Relaxed structures: Hf3CoGe2

Films of Hf3CoGe2 with (100) faces were cut to different thicknesses. Each has the bulk's composition, and bare surfaces. Indices refer to the conventional cell of the ordered crystal (Pnma). The in-plane lattice was held at the bulk's, and all atoms relaxed.

Hf3CoGe2 (Pnma), relaxed in PBEsol:
{"group": "Pnma", "cell": {"a": 10.524, "b": 3.85, "c": 10.266}, "sites": [["Co", "4c", 0.1327, 0.25, 0.3623], ["Ge", "4c", 0.0148, 0.75, 0.3103], ["Ge", "4c", 0.1906, 0.75, 0.0062], ["Hf", "4c", 0.0497, 0.25, 0.1239], ["Hf", "4c", 0.1214, 0.75, 0.5621], ["Hf", "4c", 0.2172, 0.25, 0.8054]]}

Hf3CoGe2 (Pnma), relaxed in r2SCAN+rVV10:
{"group": "Pnma", "cell": {"a": 10.544, "b": 3.848, "c": 10.356}, "sites": [["Co", "4c", 0.1331, 0.25, 0.3612], ["Ge", "4c", 0.0145, 0.75, 0.3099], ["Ge", "4c", 0.1906, 0.75, 0.0048], ["Hf", "4c", 0.0507, 0.25, 0.1241], ["Hf", "4c", 0.1202, 0.75, 0.5604], ["Hf", "4c", 0.2174, 0.25, 0.8049]]}

The (100) surface of Hf3CoGe2 (Pnma), 5.3 Å film, relaxed in r2SCAN:
12
Lattice="3.8552 0 0 0 10.4154 0 0 0 17.9536" pbc="T T F"
Ge 0.964 8.395 6.328
Hf 2.891 6.697 7.169
Co 2.891 9.258 7.507
Hf 0.964 0.504 7.627
Ge 0.964 5.159 8.344
Hf 2.891 3.007 8.788
Hf 0.964 8.214 9.166
Ge 2.891 10.367 9.61
Hf 2.891 5.712 10.327
Co 0.964 4.05 10.446
Hf 0.964 1.49 10.785
Ge 2.891 3.187 11.625

The (100) surface of Hf3CoGe2 (Pnma), 5.3 Å film, relaxed in PBEsol:
12
Lattice="3.8499 0 0 0 10.265 0 0 0 17.9536" pbc="T T F"
Ge 0.962 8.277 6.33
Hf 2.887 6.592 7.173
Co 2.887 9.142 7.484
Hf 0.962 0.526 7.657
Ge 0.962 5.06 8.341
Hf 2.887 2.947 8.803
Hf 0.962 8.079 9.151
Ge 2.887 10.192 9.613
Hf 2.887 5.658 10.297
Co 0.962 4.009 10.47
Hf 0.962 1.459 10.781
Ge 2.887 3.145 11.624

The (100) surface of Hf3CoGe2 (Pnma), 5.3 Å film, relaxed in r2SCAN+rVV10:
12
Lattice="3.8484 0 0 0 10.3556 0 0 0 17.9536" pbc="T T F"
Ge 0.962 8.346 6.326
Hf 2.886 6.65 7.164
Co 2.886 9.207 7.5
Hf 0.962 0.512 7.624
Ge 0.962 5.128 8.352
Hf 2.886 2.987 8.793
Hf 0.962 8.165 9.161
Ge 2.886 10.306 9.602
Hf 2.886 5.69 10.329
Co 0.962 4.029 10.454
Hf 0.962 1.472 10.789
Ge 2.886 3.168 11.628

The (100) surface of Hf3CoGe2 (Pnma), 10.5 Å film, relaxed in r2SCAN:
24
Lattice="3.8552 0 0 0 10.4154 0 0 0 23.215" pbc="T T F"
Ge 0.964 8.692 6.44
Hf 2.891 6.962 7.185
Co 2.891 9.525 7.484
Hf 0.964 0.751 7.77
Ge 0.964 5.413 8.333
Hf 2.891 3.196 8.584
Hf 0.964 8.436 9.332
Ge 2.891 0.063 9.66
Co 0.964 3.702 10.032
Hf 2.891 5.839 10.364
Hf 0.964 1.32 11.117
Ge 2.891 3.259 11.405
Ge 0.964 7.156 11.81
Hf 2.891 9.096 12.098
Hf 0.964 4.576 12.851
Co 2.891 6.713 13.183
Ge 0.964 10.352 13.555
Hf 2.891 1.98 13.883
Hf 0.964 7.22 14.631
Ge 2.891 5.003 14.882
Hf 2.891 9.665 15.445
Co 0.964 0.89 15.731
Hf 0.964 3.454 16.031
Ge 2.891 1.724 16.775

The (100) surface of Hf3CoGe2 (Pnma), 10.5 Å film, relaxed in PBEsol:
24
Lattice="3.8499 0 0 0 10.265 0 0 0 23.215" pbc="T T F"
Ge 0.962 8.583 6.446
Hf 2.887 6.869 7.207
Co 2.887 9.411 7.485
Hf 0.962 0.777 7.792
Ge 0.962 5.346 8.355
Hf 2.887 3.144 8.613
Hf 0.962 8.335 9.334
Ge 2.887 0.095 9.655
Co 0.962 3.663 10.062
Hf 2.887 5.766 10.366
Hf 0.962 1.286 11.136
Ge 2.887 3.202 11.417
Ge 0.962 7.063 11.798
Hf 2.887 8.979 12.079
Hf 0.962 4.499 12.849
Co 2.887 6.602 13.153
Ge 0.962 10.17 13.56
Hf 2.887 1.93 13.881
Hf 0.962 7.121 14.602
Ge 2.887 4.919 14.86
Hf 2.887 9.488 15.423
Co 0.962 0.854 15.73
Hf 0.962 3.396 16.008
Ge 2.887 1.682 16.769

The (100) surface of Hf3CoGe2 (Pnma), 10.5 Å film, relaxed in r2SCAN+rVV10:
24
Lattice="3.8484 0 0 0 10.3556 0 0 0 23.215" pbc="T T F"
Ge 0.962 8.646 6.442
Hf 2.886 6.918 7.187
Co 2.886 9.475 7.487
Hf 0.962 0.758 7.775
Ge 0.962 5.386 8.344
Hf 2.886 3.177 8.591
Hf 0.962 8.39 9.334
Ge 2.886 0.071 9.659
Co 0.962 3.683 10.041
Hf 2.886 5.811 10.368
Hf 0.962 1.307 11.123
Ge 2.886 3.237 11.407
Ge 0.962 7.118 11.808
Hf 2.886 9.049 12.092
Hf 0.962 4.545 12.847
Co 2.886 6.672 13.174
Ge 0.962 10.285 13.556
Hf 2.886 1.966 13.881
Hf 0.962 7.179 14.624
Ge 2.886 4.969 14.871
Hf 2.886 9.598 15.44
Co 0.962 0.88 15.728
Hf 0.962 3.438 16.028
Ge 2.886 1.71 16.773

The (100) surface of Hf3CoGe2 (Pnma), 15.8 Å film, relaxed in r2SCAN:
36
Lattice="3.8552 0 0 0 10.4154 0 0 0 28.4765" pbc="T T F"
Ge 0.964 8.606 6.407
Hf 2.891 6.87 7.163
Co 2.891 9.439 7.486
Hf 0.964 0.66 7.751
Ge 0.964 5.3 8.289
Hf 2.891 3.089 8.591
Hf 0.964 8.357 9.287
Ge 2.891 10.39 9.667
Co 0.964 3.636 10.037
Hf 2.891 5.765 10.321
Hf 0.964 1.228 11.125
Ge 2.891 3.167 11.398
Ge 0.964 7.106 11.75
Hf 2.891 9.031 12.148
Hf 0.964 4.509 12.832
Co 2.891 6.565 12.998
Ge 0.964 10.259 13.648
Hf 2.891 1.951 13.876
Hf 0.964 7.158 14.6
Ge 2.891 5.051 14.829
Co 0.964 1.357 15.478
Hf 2.891 9.717 15.644
Hf 0.964 3.824 16.328
Ge 2.891 1.898 16.726
Ge 0.964 8.374 17.079
Hf 2.891 6.436 17.351
Hf 0.964 0.558 18.156
Co 2.891 8.844 18.439
Ge 0.964 5.182 18.81
Hf 2.891 3.149 19.189
Hf 0.964 8.297 19.886
Ge 2.891 0.092 20.188
Hf 2.891 5.868 20.726
Co 0.964 4.231 20.991
Hf 0.964 1.663 21.314
Ge 2.891 3.398 22.07

The (100) surface of Hf3CoGe2 (Pnma), 15.8 Å film, relaxed in PBEsol:
36
Lattice="3.8499 0 0 0 10.265 0 0 0 28.4765" pbc="T T F"
Ge 0.962 8.5 6.436
Hf 2.887 6.781 7.202
Co 2.887 9.328 7.494
Hf 0.962 0.686 7.799
Ge 0.962 5.245 8.334
Hf 2.887 3.048 8.617
Hf 0.962 8.248 9.317
Ge 2.887 10.254 9.678
Co 0.962 3.581 10.065
Hf 2.887 5.691 10.34
Hf 0.962 1.186 11.15
Ge 2.887 3.11 11.411
Ge 0.962 6.995 11.766
Hf 2.887 8.901 12.135
Hf 0.962 4.411 12.854
Co 2.887 6.456 13.007
Ge 0.962 10.075 13.651
Hf 2.887 1.901 13.875
Hf 0.962 7.034 14.602
Ge 2.887 4.943 14.825
Co 0.962 1.324 15.47
Hf 2.887 9.543 15.623
Hf 0.962 3.769 16.341
Ge 2.887 1.862 16.711
Ge 0.962 8.243 17.066
Hf 2.887 6.318 17.326
Hf 0.962 0.558 18.137
Co 2.887 8.713 18.411
Ge 0.962 5.121 18.798
Hf 2.887 3.116 19.159
Hf 0.962 8.181 19.859
Ge 2.887 0.112 20.143
Hf 2.887 5.819 20.678
Co 0.962 4.196 20.983
Hf 0.962 1.649 21.275
Ge 2.887 3.368 22.04

The (100) surface of Hf3CoGe2 (Pnma), 15.8 Å film, relaxed in r2SCAN+rVV10:
36
Lattice="3.8484 0 0 0 10.3556 0 0 0 28.4765" pbc="T T F"
Ge 0.962 8.561 6.419
Hf 2.886 6.828 7.173
Co 2.886 9.39 7.494
Hf 0.962 0.668 7.767
Ge 0.962 5.277 8.31
Hf 2.886 3.074 8.601
Hf 0.962 8.309 9.299
Ge 2.886 10.334 9.673
Co 0.962 3.613 10.049
Hf 2.886 5.736 10.333
Hf 0.962 1.214 11.138
Ge 2.886 3.147 11.403
Ge 0.962 7.063 11.759
Hf 2.886 8.981 12.146
Hf 0.962 4.473 12.84
Co 2.886 6.525 13.002
Ge 0.962 10.19 13.651
Hf 2.886 1.937 13.875
Hf 0.962 7.114 14.602
Ge 2.886 5.012 14.825
Co 0.962 1.347 15.474
Hf 2.886 9.651 15.636
Hf 0.962 3.803 16.33
Ge 2.886 1.886 16.718
Ge 0.962 8.324 17.073
Hf 2.886 6.392 17.339
Hf 0.962 0.558 18.144
Co 2.886 8.791 18.427
Ge 0.962 5.156 18.803
Hf 2.886 3.132 19.177
Hf 0.962 8.251 19.876
Ge 2.886 0.099 20.167
Hf 2.886 5.845 20.709
Co 0.962 4.213 20.982
Hf 0.962 1.65 21.304
Ge 2.886 3.384 22.058
